Crystal record: VNiGe (Pnma)

The starting structure is Materials Project mp-1095536.

VASP relaxed the atoms and the lattice in PBE, with PBE PAW potentials (V_pv, Ni_pv, Ge_d), a 520 eV cutoff, Gaussian smearing of 0.1 eV and 5×7×4 k-points along the computed cell's own vectors. The spins are collinear and spin–orbit coupling is left out, so no moment has an orbital part. An atom's moment is the part within a sphere round it, so the atoms' moments needn't add up to the cell's.

Computing times, on virtual CPUs of a shared server
Method | k-points | Work | Runs | Total CPU time
PBE (VASP) | 5×7×4 | 1 cell of 12 atoms, relaxed | 9 | 9.2 h
A total includes any relaxation, mostly from another method's geometry, and further runs for band edges, spin states, other properties or references, whose cells and meshes can differ.

The PBE formation energy is against the pure elements, each relaxed by the same method, and has no fitted corrections. In a test on known compounds, such values lay typically 0.05 eV per atom from measured enthalpies, and over 0.18 in one case of ten. It doesn't show whether the crystal is stable against other compounds.

The crystal is orthorhombic, Pnma (No. 62), with a = 6.090 Å, b = 3.633 Å, c = 7.108 Å. These and the sites are of the conventional cell, and the computed one has 12 atoms.

Element | Site | Position | Spin moment in PBE (μB)
V | 4c | 0.0291, 1/4, 0.1658 | 0.00
Ni | 4c | 0.1473, 1/4, 0.5581 | 0.00
Ge | 4c | 0.2337, 3/4, 0.3681 | 0.00

Property | Method and value
Net spin moment of the 12-atom cell | PBE gives 0.00 μB
Formation energy | PBE gives −0.334 eV/atom
Volume | PBE gives 13.10 Å³ per atom

In PBE the state given has no atom with a moment of 0.1 μB or more, and no gap or one of under 0.1 eV. Its spins started with sizes of 2.5 μB on V and 1.5 μB on Ni. The crystal was first relaxed from a start with parallel spins, and two other patterns of signs were then tried at that geometry. Both ended with much the same moments as the first. An order that wasn't tried may lie lower. The relaxation kept the symmetry of the atoms and their starting spins. Any distortions of under 0.02 Å were then averaged out.